Relaxed structures: GeSb2Te4

In a sheet of GeSb2Te4, every Sb atom was replaced by Sc, In or Bi. Each began in the structure of GeSb2Te4, and the atoms and the in-plane lattice relaxed within its symmetry.

A sheet of GeIn2Te4, unstable to distortion according to a learned potential, relaxed in PBE (GPAW):
7
Lattice="4.2717 0 0 -2.1358 3.6994 0 0 0 23.9922" pbc="T T F"
Te 0 0 6.788
In 0 2.466 8.281
Te 2.136 1.233 10.33
Ge 0 0 11.996
Te 0 2.466 13.662
In 2.136 1.233 15.711
Te 0 0 17.204
